Relaxed structures: SnS2

In SnS2, every Sn atom was replaced by Hf or Pt. Each began in the structure of SnS2, and the atoms and the lattice relaxed within its symmetry.

SnS2 (Fd-3m), relaxed in PBE (VASP):
{"group": "Fd-3m", "origin": 2, "cell": {"a": 10.544}, "sites": [["S", "32e", 0.0033, 0.0033, 0.2467], ["Sn", "16c", 0, 0, 0]]}

HfS2 (Fd-3m), relaxed in PBE (VASP):
{"group": "Fd-3m", "origin": 2, "cell": {"a": 10.378}, "sites": [["Hf", "16c", 0, 0, 0], ["S", "32e", 0.0039, 0.0039, 0.2461]]}

PtS2 (Fd-3m), relaxed in PBE (VASP):
{"group": "Fd-3m", "origin": 2, "cell": {"a": 10.102}, "sites": [["Pt", "16c", 0, 0, 0], ["S", "32e", 0.013, 0.013, 0.237]]}

PtS2 (Fd-3m), held on the lattice of SnS2, relaxed in PBE (VASP):
{"group": "Fd-3m", "origin": 2, "cell": {"a": 10.544}, "sites": [["Pt", "16c", 0, 0, 0], ["S", "32e", 0.0195, 0.0195, 0.2305]]}
